In3BP2As2 (Pm)

This crystal was modelled from In3GaP2As2 (Pm; itself made from InAs by substitution) by replacing Ga by B.

PBEsol: plane-wave DFT (VASP), gave the structure
PET-OMat-S: machine-learned potential, relaxed for itself

Computing times, on virtual CPUs of a shared server
Method | k-points | One run
PBEsol (VASP) | 4×6×4 | 3 min on 1 CPU
HSE06 (VASP) | 2×4×2 | 4.9 min on 2 CPUs
PET-OMat-S | n/a | under 1 s on 1 CPU
One run is the wall time to compute the 8-atom cell from scratch, at fixed geometry with those k-points, plus any analysis of its bands, orbitals and charges, which differs between methods.

A machine-learned potential finds that this structure, once disturbed, distorts and gains at least 40 meV per atom. The formation energy's elemental references include orthorhombic P. A review of the runs doubts the band gap from HSE06 (VASP), as the step to a band edge, which was taken from another method's bands, may not hold here.

The crystal is monoclinic (Pm). Its primitive cell in fractional coordinates:
a, b, c = 6.926, 3.991, 7.004 Å; α, β, γ = 90°, 109.59°, 90°
P 0.9733 0 0.0262
P 0.5557 0.5 0.0195
B 0.8659 0.5 0.1195
As 0.4978 0 0.4985
As 0.9782 0.5 0.4451
In 0.3742 0 0.1158
In 0.8828 0 0.6364
In 0.372 0.5 0.639

B has 1 As at 2.15 and 3 P at 2.02 to 2.30 Å.

Method | Formation energy (eV/atom) | Volume per atom (Å³)
PBEsol | 0.092 | 22.80
PET-OMat-S | 0.070 | 23.73

It has no band gap in PBEsol. The tight-binding model GFN1-xTB has no result, as it relaxes the crystal to another structure.

At 0 K, PET-OMat-S finds it unstable, with imaginary vibration at the zone centre (down to 90i cm⁻¹). In PBEsol it is unstable against its elements.